Computed properties of CaCAs2 (R-3m)

This crystal was modelled from CaCN2 (R-3m) by replacing N by As.

Quantum ESPRESSO relaxed the cell in PBEsol, with GBRV 1.5 ultrasoft PBEsol pseudopotentials, cutoffs of 40 Ry for the orbitals and 320 Ry for the density, and Gaussian smearing of 0.02 eV. A copy was also relaxed with the machine-learned potential SevenNet-l3i5 and r2SCAN (VASP).

Computing times, on virtual CPUs of a shared server
Method | k-points | One run
PBEsol (Quantum ESPRESSO) | 8×8×8 | 2.1 min on 1 CPU
r2SCAN (VASP) | 8×8×8 | not given
SevenNet-l3i5 | n/a | under 1 s on 1 CPU
One run is the wall time to compute the 4-atom cell from scratch, at fixed geometry with those k-points, plus any analysis of its bands, orbitals and charges, which differs between methods.

The formation energy's elemental references include diamond-cubic C.

data_CaCAs2
_symmetry_space_group_name_H-M 'R-3m'
_symmetry_Int_Tables_number 166
_cell_length_a 4.767
_cell_length_b 4.767
_cell_length_c 17.876
_cell_angle_alpha 90
_cell_angle_beta 90
_cell_angle_gamma 120
loop_
_atom_site_label
_atom_site_fract_x
_atom_site_fract_y
_atom_site_fract_z
C1 0 0 0.5
As1 0 0 0.401
Ca1 0 0 0

Ca has 6 As at 3.01 Å.

Band gap (eV): PBEsol gives 0.54, r2SCAN gives 0.76
Formation energy (eV/atom): PBEsol gives 0.326, SevenNet-l3i5 gives 0.143
Volume per atom (Å³): PBEsol gives 29.32, SevenNet-l3i5 gives 30.28, r2SCAN gives 30.03
Harmonic-mean hole mass (m_e): PBEsol gives 0.17
Highest TO phonon at Γ (cm⁻¹): PBEsol gives 1104, SevenNet-l3i5 gives 924

In PBEsol the gap is nearly direct; the valence edge is mainly As p.

At 0 K, PBEsol finds almost no stiffness against one strain. In PBEsol it is unstable against its elements.